Computed properties of Ta2MoZn (Fm-3m)

The starting structure is that of Ta2MoRu (Fm-3m), with Ru replaced by Zn.

Method
Structure relaxed by PBEsol in our DFT code. Relaxed separately: the machine-learned potential PET-OMAD-S, r2SCAN (our DFT code) and LDA (GPAW).

Computing times, on virtual CPUs of a shared Intel Xeon (Granite Rapids) server
Method | k-points | One run
PBEsol (our DFT code) | 10×10×10 | 12 s on 1 CPU
LDA (GPAW) | 10×10×10 | not given
r2SCAN (our DFT code) | 10×10×10 | 16 s on 1 CPU
PET-OMAD-S | n/a | under 1 s on 1 CPU
One run is the wall time to compute the 4-atom cell from scratch, at fixed geometry with those k-points, plus any analysis of its bands, orbitals and charges, which differs between methods.

The density of states is a broadened average over interpolated bands, and can be 20% or more from the value at the Fermi level itself. The Fermi velocity is from interpolated bands, which at times puts it 10 to 20% too low.

Properties
Property | Method and value
Formation energy (eV/atom) | PBEsol gives 0.055, PET-OMAD-S gives 0.045, r2SCAN gives 0.013, LDA gives 0.057
Volume per atom (Å³) | PBEsol gives 16.10, PET-OMAD-S gives 16.09, r2SCAN gives 16.40, LDA gives 15.69
Bulk modulus (GPa) | PBEsol gives 207
Density of states at E_F (states/eV per atom) | PBEsol gives 0.18, r2SCAN gives 0.11, LDA gives 0.20
Shear modulus (GPa) | PBEsol gives 47
Highest phonon at Γ (cm⁻¹) | PBEsol gives 207, PET-OMAD-S gives 208, r2SCAN gives 213, LDA gives 207
Mean Fermi velocity (10⁵ m/s) | PBEsol gives 2.6, LDA gives 2.8

It has no band gap in PBEsol, and the states at the Fermi level are mainly Ta d. With 14×14×14 k-points in place of 10×10×10, PBEsol gives a density of states at E_F of 0.23 states/eV per atom and a mean Fermi velocity of 3.0 × 10⁵ m/s.

Stability
At 0 K, PBEsol finds no imaginary vibration at the zone centre, though PET-OMAD-S finds almost no stiffness against one strain. In PBEsol it is unstable against its elements.

Structure
The crystal is cubic, Fm-3m (No. 225), with a = 6.363 Å. Its sites are Zn 4a (0, 0, 0); Mo 4b (0, 0, 1/2); Ta 8c (1/4, 1/4, 1/4).